Relaxed structures: Ru2Co2NiSi10

A uniaxial stress strained Ru2Co2NiSi10 along [0001]. Positive strain is tensile. The atoms and the rest of the lattice relaxed, so that the only stress is the imposed one.

Ru2Co2NiSi10 (R3m), unstable to distortion according to a learned potential, relaxed in PBE (VASP):
{"group": "R3m", "cell": {"a": 3.807, "c": 49.539}, "sites": [["Co", "3a", 0, 0, 0.0044], ["Co", "3a", 0, 0, 0.4002], ["Ni", "3a", 0, 0, 0.7957], ["Ru", "3a", 0, 0, 0.1962], ["Ru", "3a", 0, 0, 0.6032], ["Si", "3a", 0, 0, 0.0508], ["Si", "3a", 0, 0, 0.1464], ["Si", "3a", 0, 0, 0.247], ["Si", "3a", 0, 0, 0.3531], ["Si", "3a", 0, 0, 0.4462], ["Si", "3a", 0, 0, 0.5531], ["Si", "3a", 0, 0, 0.6543], ["Si", "3a", 0, 0, 0.7478], ["Si", "3a", 0, 0, 0.8432], ["Si", "3a", 0, 0, 0.9584]]}

Ru2Co2NiSi10 (R3m), -1.5% uniaxial strain along [0001], relaxed in PBE (VASP):
{"group": "R3m", "cell": {"a": 3.825, "c": 48.796}, "sites": [["Co", "3a", 0, 0, 0.5998], ["Co", "3a", 0, 0, 0.9957], ["Ni", "3a", 0, 0, 0.2043], ["Ru", "3a", 0, 0, 0.3968], ["Ru", "3a", 0, 0, 0.8038], ["Si", "3a", 0, 0, 0.042], ["Si", "3a", 0, 0, 0.1563], ["Si", "3a", 0, 0, 0.2525], ["Si", "3a", 0, 0, 0.3455], ["Si", "3a", 0, 0, 0.4473], ["Si", "3a", 0, 0, 0.5534], ["Si", "3a", 0, 0, 0.6473], ["Si", "3a", 0, 0, 0.7527], ["Si", "3a", 0, 0, 0.8538], ["Si", "3a", 0, 0, 0.9489]]}

Ru2Co2NiSi10 (R3m), -0.75% uniaxial strain along [0001], relaxed in PBE (VASP):
{"group": "R3m", "cell": {"a": 3.816, "c": 49.167}, "sites": [["Co", "3a", 0, 0, 0.5998], ["Co", "3a", 0, 0, 0.9957], ["Ni", "3a", 0, 0, 0.2043], ["Ru", "3a", 0, 0, 0.3968], ["Ru", "3a", 0, 0, 0.8038], ["Si", "3a", 0, 0, 0.0418], ["Si", "3a", 0, 0, 0.1566], ["Si", "3a", 0, 0, 0.2523], ["Si", "3a", 0, 0, 0.3456], ["Si", "3a", 0, 0, 0.4471], ["Si", "3a", 0, 0, 0.5536], ["Si", "3a", 0, 0, 0.6471], ["Si", "3a", 0, 0, 0.7529], ["Si", "3a", 0, 0, 0.8537], ["Si", "3a", 0, 0, 0.949]]}

Ru2Co2NiSi10 (R3m), +0.75% uniaxial strain along [0001], relaxed in PBE (VASP):
{"group": "R3m", "cell": {"a": 3.798, "c": 49.91}, "sites": [["Co", "3a", 0, 0, 0.0044], ["Co", "3a", 0, 0, 0.4002], ["Ni", "3a", 0, 0, 0.7957], ["Ru", "3a", 0, 0, 0.1961], ["Ru", "3a", 0, 0, 0.6032], ["Si", "3a", 0, 0, 0.0507], ["Si", "3a", 0, 0, 0.1465], ["Si", "3a", 0, 0, 0.2469], ["Si", "3a", 0, 0, 0.3533], ["Si", "3a", 0, 0, 0.446], ["Si", "3a", 0, 0, 0.5533], ["Si", "3a", 0, 0, 0.6542], ["Si", "3a", 0, 0, 0.748], ["Si", "3a", 0, 0, 0.843], ["Si", "3a", 0, 0, 0.9586]]}

Ru2Co2NiSi10 (R3m), +1.5% uniaxial strain along [0001], relaxed in PBE (VASP):
{"group": "R3m", "cell": {"a": 3.79, "c": 50.282}, "sites": [["Co", "3a", 0, 0, 0.5998], ["Co", "3a", 0, 0, 0.9957], ["Ni", "3a", 0, 0, 0.2043], ["Ru", "3a", 0, 0, 0.3968], ["Ru", "3a", 0, 0, 0.8039], ["Si", "3a", 0, 0, 0.0412], ["Si", "3a", 0, 0, 0.1572], ["Si", "3a", 0, 0, 0.2519], ["Si", "3a", 0, 0, 0.3459], ["Si", "3a", 0, 0, 0.4466], ["Si", "3a", 0, 0, 0.5542], ["Si", "3a", 0, 0, 0.6465], ["Si", "3a", 0, 0, 0.7533], ["Si", "3a", 0, 0, 0.8534], ["Si", "3a", 0, 0, 0.9495]]}

Ru2Co2NiSi10 (R3m), +1.5% uniaxial strain along [0001], other dimensions held, relaxed in PBE (VASP):
{"group": "R3m", "cell": {"a": 3.807, "c": 50.282}, "sites": [["Co", "3a", 0, 0, 0.5998], ["Co", "3a", 0, 0, 0.9957], ["Ni", "3a", 0, 0, 0.2043], ["Ru", "3a", 0, 0, 0.3968], ["Ru", "3a", 0, 0, 0.8039], ["Si", "3a", 0, 0, 0.0413], ["Si", "3a", 0, 0, 0.157], ["Si", "3a", 0, 0, 0.252], ["Si", "3a", 0, 0, 0.3459], ["Si", "3a", 0, 0, 0.4466], ["Si", "3a", 0, 0, 0.5541], ["Si", "3a", 0, 0, 0.6466], ["Si", "3a", 0, 0, 0.7532], ["Si", "3a", 0, 0, 0.8534], ["Si", "3a", 0, 0, 0.9494]]}
